Relaxed structures: Ta2C

The outermost plane of Ta on both faces of a (10-10) film of Ta2C was replaced by V, Nb or W. The film has 9 atoms in its cell. They relaxed, at the in-plane lattice that an earlier step gave it.

A (10-10) film of Ta2C, about 8 Å thick, relaxed in PBE (VASP):
9
Lattice="3.123 0 0 0 4.9638 0 0 0 20.2123" pbc="T T F"
Ta 0 1.349 6.728
C 1.561 0.067 7.314
Ta 0 3.797 8.213
Ta 1.561 1.292 9.267
C 0 0 10.106
Ta 1.561 3.672 10.946
Ta 0 1.167 11.999
C 1.561 4.897 12.899
Ta 0 3.615 13.484

A (10-10) film of Ta2C, about 8 Å thick, with V for the outermost Ta, spin-polarized, relaxed in PBE (VASP):
9
Lattice="3.123 0 0 0 4.9638 0 0 0 19.757" pbc="T T F"
V 0 1.274 6.681
C 1.561 0.07 7.105
Ta 0 3.796 8.03
Ta 1.561 1.302 9.029
C 0 0 9.878
Ta 1.561 3.662 10.728
Ta 0 1.168 11.727
C 1.561 4.894 12.652
V 0 3.69 13.076

A (10-10) film of Ta2C, about 8 Å thick, with Nb for the outermost Ta, relaxed in PBE (VASP):
9
Lattice="3.123 0 0 0 4.9638 0 0 0 19.757" pbc="T T F"
Nb 0 1.329 6.502
C 1.561 0.046 7.09
Ta 0 3.797 8.002
Ta 1.561 1.297 9.033
C 0 0 9.878
Ta 1.561 3.667 10.724
Ta 0 1.167 11.755
C 1.561 4.918 12.667
Nb 0 3.635 13.255

A (10-10) film of Ta2C, about 8 Å thick, with W for the outermost Ta, relaxed in PBE (VASP):
9
Lattice="3.123 0 0 0 4.9638 0 0 0 19.757" pbc="T T F"
W 0 1.376 6.653
C 1.561 0.114 7.082
Ta 0 3.79 7.971
Ta 1.561 1.302 9.073
C 0 0 9.878
Ta 1.561 3.662 10.684
Ta 0 1.174 11.786
C 1.561 4.849 12.675
W 0 3.588 13.104
